Crystal record: Mo3IrPtAl3 (P3)

Mo3IrPtAl3 was derived from Mo3IrPtAl3 (R3; itself made from Mo3Ir by substitution) by rearranging the Ir and Pt atoms into a pattern of space group P3.

Our DFT code relaxed the cell in r2SCAN, with our DFT code's soft PAW datasets, plane waves to 500 eV, Gaussian smearing of 0.1 eV. That geometry also served for the hybrid HSE06 (our DFT code) and the hybrid HSE03 (our DFT code). A copy was also relaxed with the machine-learned potential MACE-MPA-0.

Computing times, on virtual CPUs of a shared AMD EPYC server
Method | k-points | One run
r2SCAN (our DFT code) | 6×6×4 | 2.3 min on 2 CPUs
r2SCAN (VASP) | 6×6×4 | not given
mBEEF (VASP) | 6×6×4 | not given
r2SCAN+rVV10 (our DFT code) | 6×6×4 | 86 s on 2 CPUs
HSE06 (our DFT code) | 6×6×4 | 1.7 min on 16 CPUs
HSE03 (our DFT code) | 6×6×4 | 97 s on 16 CPUs
MACE-MPA-0 | n/a | under 1 s on 1 CPU
One run is the wall time to compute the 24-atom cell from scratch, at fixed geometry with those k-points, plus any analysis of its bands, orbitals and charges, which differs between methods.

HSE06 tends to make a metal's bands too wide and its moments too large, so a GGA is often nearer to measurement. HSE03 tends to make a metal's bands too wide and its moments too large, so a GGA is often nearer to measurement. HSE03 is the screened hybrid HSE with about the range that was first printed for it, which is shorter than HSE06's. The density of states is a broadened average over interpolated bands, and can be 20% or more from the value at the Fermi level itself. The k-mesh alone can make changes of about 3% in the density of states, so its trend here is hardly resolved.

The crystal is trigonal, P3 (No. 143), with a = 6.965 Å, c = 8.622 Å. Its sites are Al 3d (0.0146, 0.2680, 0.739), 3d (0.4076, 0.0610, 0.090), 3d (0.0900, 0.4182, 0.417); Mo 3d (0.4241, 0.3271, 0.578), 3d (0.3331, 0.3770, 0.916), 3d (0.2647, 0.2520, 0.254); Ir 1a (0, 0, 0.002), 1c (2/3, 1/3, 0.323), 1c (2/3, 1/3, 0.835); Pt 1b (1/3, 2/3, 0.673), 1a (0, 0, 0.506), 1b (1/3, 2/3, 0.154).

Property | Method and value
Formation energy (eV/atom) | r2SCAN gives −0.275, MACE-MPA-0 gives −0.302
Volume per atom (Å³) | r2SCAN gives 15.09, MACE-MPA-0 gives 15.01
Density of states within 0.4 eV of E_F (states/eV per atom) | r2SCAN gives 0.73, HSE06 gives 0.57, HSE03 gives 0.62

It has no band gap in r2SCAN, and the states at the Fermi level are mainly Mo d. It has none in HSE06 or HSE03 either.

At 0 K, PBEsol in our DFT code finds no imaginary vibration at the zone centre, though MACE-MPA-0 finds almost no stiffness against one strain.